Relaxed structures: In3GaAlSb5

Shear strain was applied to In3GaAlSb5 between [0001] and [1-100]. The strain is the decrease of the right angle between them, in hundredths of a radian. Indices refer to the conventional cell of the ordered crystal (R3m). Only the atoms relaxed in the strained cells.

In3GaAlSb5 (R3m), relaxed in HSE06:
{"group": "R3m", "cell": {"a": 4.517, "c": 55.443}, "sites": [["Al", "3a", 0, 0, 0.6005], ["Ga", "3a", 0, 0, 0.3994], ["In", "3a", 0, 0, 0.0002], ["In", "3a", 0, 0, 0.2014], ["In", "3a", 0, 0, 0.7989], ["Sb", "3a", 0, 0, 0.0513], ["Sb", "3a", 0, 0, 0.2525], ["Sb", "3a", 0, 0, 0.4474], ["Sb", "3a", 0, 0, 0.6486], ["Sb", "3a", 0, 0, 0.8498]]}

In3GaAlSb5 (R3m), relaxed in HSE12s+SOC:
{"group": "R3m", "cell": {"a": 4.513, "c": 55.396}, "sites": [["Al", "3a", 0, 0, 0.6005], ["Ga", "3a", 0, 0, 0.3994], ["In", "3a", 0, 0, 0.0002], ["In", "3a", 0, 0, 0.2013], ["In", "3a", 0, 0, 0.7989], ["Sb", "3a", 0, 0, 0.0513], ["Sb", "3a", 0, 0, 0.2525], ["Sb", "3a", 0, 0, 0.4474], ["Sb", "3a", 0, 0, 0.6486], ["Sb", "3a", 0, 0, 0.8498]]}

In3GaAlSb5 (R3m), +1.5% shear strain between [0001] and [1-100], relaxed in r2SCAN:
{"group": "Cm", "cell": {"a": 7.834, "b": 4.523, "c": 18.632, "beta": 97.2}, "sites": [["Al", "2a", 0.3991, 0, 0.1984], ["Ga", "2a", 0.1008, 0.5, 0.8019], ["In", "2a", 0.0005, 0, 0.9991], ["In", "2a", 0.203, 0, 0.6036], ["In", "2a", 0.299, 0.5, 0.3959], ["Sb", "2a", 0.0532, 0.5, 0.6581], ["Sb", "2a", 0.1493, 0, 0.4507], ["Sb", "2a", 0.2463, 0.5, 0.2423], ["Sb", "2a", 0.3508, 0, 0.0541], ["Sb", "2a", 0.448, 0.5, 0.8458]]}

In3GaAlSb5 (R3m), +1.5% shear strain between [0001] and [1-100], relaxed in PBEsol:
{"group": "Cm", "cell": {"a": 7.798, "b": 4.502, "c": 18.532, "beta": 97.2}, "sites": [["Al", "2a", 0.3994, 0, 0.1985], ["Ga", "2a", 0.1012, 0.5, 0.8026], ["In", "2a", 0.0002, 0, 0.9987], ["In", "2a", 0.203, 0, 0.6037], ["In", "2a", 0.299, 0.5, 0.3958], ["Sb", "2a", 0.0531, 0.5, 0.6584], ["Sb", "2a", 0.1493, 0, 0.4508], ["Sb", "2a", 0.2464, 0.5, 0.2422], ["Sb", "2a", 0.3505, 0, 0.0538], ["Sb", "2a", 0.448, 0.5, 0.8455]]}

In3GaAlSb5 (R3m), +1.5% shear strain between [0001] and [1-100], relaxed in HSE06:
{"group": "Cm", "cell": {"a": 7.823, "b": 4.516, "c": 18.625, "beta": 97.19}, "sites": [["Al", "2a", 0.3992, 0, 0.1985], ["Ga", "2a", 0.1006, 0.5, 0.8017], ["In", "2a", 0.0006, 0, 0.9994], ["In", "2a", 0.2028, 0, 0.6033], ["In", "2a", 0.2991, 0.5, 0.3959], ["Sb", "2a", 0.053, 0.5, 0.6577], ["Sb", "2a", 0.1494, 0, 0.4506], ["Sb", "2a", 0.2463, 0.5, 0.2425], ["Sb", "2a", 0.3509, 0, 0.0542], ["Sb", "2a", 0.448, 0.5, 0.8462]]}

In3GaAlSb5 (R3m), +1.5% shear strain between [0001] and [1-100], relaxed in HSE12s+SOC:
{"group": "Cm", "cell": {"a": 7.817, "b": 4.513, "c": 18.609, "beta": 97.19}, "sites": [["Al", "2a", 0.3992, 0, 0.1985], ["Ga", "2a", 0.1007, 0.5, 0.8018], ["In", "2a", 0.0006, 0, 0.9994], ["In", "2a", 0.2028, 0, 0.6033], ["In", "2a", 0.2991, 0.5, 0.396], ["Sb", "2a", 0.053, 0.5, 0.6577], ["Sb", "2a", 0.1494, 0, 0.4506], ["Sb", "2a", 0.2464, 0.5, 0.2425], ["Sb", "2a", 0.3509, 0, 0.0541], ["Sb", "2a", 0.448, 0.5, 0.8462]]}

In3GaAlSb5 (R3m), +3% shear strain between [0001] and [1-100], relaxed in r2SCAN:
{"group": "Cm", "cell": {"a": 7.834, "b": 4.523, "c": 18.595, "beta": 96.35}, "sites": [["Al", "2a", 0.3988, 0, 0.1984], ["Ga", "2a", 0.101, 0.5, 0.8019], ["In", "2a", 0.0012, 0, 0.9991], ["In", "2a", 0.2047, 0, 0.6036], ["In", "2a", 0.2993, 0.5, 0.3959], ["Sb", "2a", 0.0537, 0.5, 0.6581], ["Sb", "2a", 0.1484, 0, 0.4508], ["Sb", "2a", 0.2452, 0.5, 0.2423], ["Sb", "2a", 0.3503, 0, 0.0541], ["Sb", "2a", 0.4475, 0.5, 0.8458]]}

In3GaAlSb5 (R3m), +3% shear strain between [0001] and [1-100], relaxed in PBEsol:
{"group": "Cm", "cell": {"a": 7.799, "b": 4.502, "c": 18.495, "beta": 96.36}, "sites": [["Al", "2a", 0.3992, 0, 0.1985], ["Ga", "2a", 0.1014, 0.5, 0.8026], ["In", "2a", 0.0009, 0, 0.9987], ["In", "2a", 0.2047, 0, 0.6036], ["In", "2a", 0.2994, 0.5, 0.3958], ["Sb", "2a", 0.0535, 0.5, 0.6584], ["Sb", "2a", 0.1483, 0, 0.4508], ["Sb", "2a", 0.2454, 0.5, 0.2422], ["Sb", "2a", 0.3498, 0, 0.0538], ["Sb", "2a", 0.4474, 0.5, 0.8455]]}

In3GaAlSb5 (R3m), +3% shear strain between [0001] and [1-100], relaxed in HSE06:
{"group": "Cm", "cell": {"a": 7.824, "b": 4.516, "c": 18.587, "beta": 96.34}, "sites": [["Al", "2a", 0.3988, 0, 0.1985], ["Ga", "2a", 0.1007, 0.5, 0.8017], ["In", "2a", 0.0014, 0, 0.9994], ["In", "2a", 0.2046, 0, 0.6033], ["In", "2a", 0.2995, 0.5, 0.3959], ["Sb", "2a", 0.0535, 0.5, 0.6577], ["Sb", "2a", 0.1486, 0, 0.4506], ["Sb", "2a", 0.2452, 0.5, 0.2425], ["Sb", "2a", 0.3504, 0, 0.0542], ["Sb", "2a", 0.4473, 0.5, 0.8462]]}

In3GaAlSb5 (R3m), +3% shear strain between [0001] and [1-100], relaxed in HSE12s+SOC:
{"group": "Cm", "cell": {"a": 7.818, "b": 4.513, "c": 18.572, "beta": 96.34}, "sites": [["Al", "2a", 0.3988, 0, 0.1985], ["Ga", "2a", 0.1007, 0.5, 0.8017], ["In", "2a", 0.0014, 0, 0.9994], ["In", "2a", 0.2045, 0, 0.6033], ["In", "2a", 0.2995, 0.5, 0.396], ["Sb", "2a", 0.0534, 0.5, 0.6577], ["Sb", "2a", 0.1486, 0, 0.4506], ["Sb", "2a", 0.2453, 0.5, 0.2425], ["Sb", "2a", 0.3504, 0, 0.0542], ["Sb", "2a", 0.4473, 0.5, 0.8462]]}

In3GaAlSb5 (R3m), +4.5% shear strain between [0001] and [1-100], relaxed in r2SCAN:
{"group": "Cm", "cell": {"a": 7.835, "b": 4.523, "c": 18.559, "beta": 95.5}, "sites": [["Al", "2a", 0.3985, 0, 0.1984], ["Ga", "2a", 0.1012, 0.5, 0.8019], ["In", "2a", 0.002, 0, 0.9991], ["In", "2a", 0.2064, 0, 0.6035], ["In", "2a", 0.2995, 0.5, 0.3959], ["Sb", "2a", 0.0542, 0.5, 0.6581], ["Sb", "2a", 0.1474, 0, 0.4508], ["Sb", "2a", 0.244, 0.5, 0.2423], ["Sb", "2a", 0.3498, 0, 0.0541], ["Sb", "2a", 0.4469, 0.5, 0.8459]]}

In3GaAlSb5 (R3m), +4.5% shear strain between [0001] and [1-100], relaxed in PBEsol:
{"group": "Cm", "cell": {"a": 7.8, "b": 4.502, "c": 18.459, "beta": 95.51}, "sites": [["Al", "2a", 0.3989, 0, 0.1985], ["Ga", "2a", 0.1018, 0.5, 0.8026], ["In", "2a", 0.0014, 0, 0.9987], ["In", "2a", 0.2066, 0, 0.6036], ["In", "2a", 0.2998, 0.5, 0.3958], ["Sb", "2a", 0.054, 0.5, 0.6584], ["Sb", "2a", 0.1474, 0, 0.4509], ["Sb", "2a", 0.2441, 0.5, 0.2422], ["Sb", "2a", 0.349, 0, 0.0538], ["Sb", "2a", 0.447, 0.5, 0.8455]]}

In3GaAlSb5 (R3m), +4.5% shear strain between [0001] and [1-100], relaxed in HSE06:
{"group": "Cm", "cell": {"a": 7.825, "b": 4.516, "c": 18.551, "beta": 95.5}, "sites": [["Al", "2a", 0.3984, 0, 0.1985], ["Ga", "2a", 0.1007, 0.5, 0.8016], ["In", "2a", 0.0021, 0, 0.9994], ["In", "2a", 0.2064, 0, 0.6033], ["In", "2a", 0.3, 0.5, 0.396], ["Sb", "2a", 0.054, 0.5, 0.6577], ["Sb", "2a", 0.1478, 0, 0.4507], ["Sb", "2a", 0.244, 0.5, 0.2425], ["Sb", "2a", 0.3498, 0, 0.0542], ["Sb", "2a", 0.4466, 0.5, 0.8462]]}

In3GaAlSb5 (R3m), +4.5% shear strain between [0001] and [1-100], relaxed in HSE12s+SOC:
{"group": "Cm", "cell": {"a": 7.819, "b": 4.513, "c": 18.535, "beta": 95.5}, "sites": [["Al", "2a", 0.3985, 0, 0.1985], ["Ga", "2a", 0.1008, 0.5, 0.8017], ["In", "2a", 0.0022, 0, 0.9994], ["In", "2a", 0.2063, 0, 0.6032], ["In", "2a", 0.3, 0.5, 0.396], ["Sb", "2a", 0.0539, 0.5, 0.6576], ["Sb", "2a", 0.1478, 0, 0.4506], ["Sb", "2a", 0.2441, 0.5, 0.2426], ["Sb", "2a", 0.3499, 0, 0.0542], ["Sb", "2a", 0.4466, 0.5, 0.8462]]}
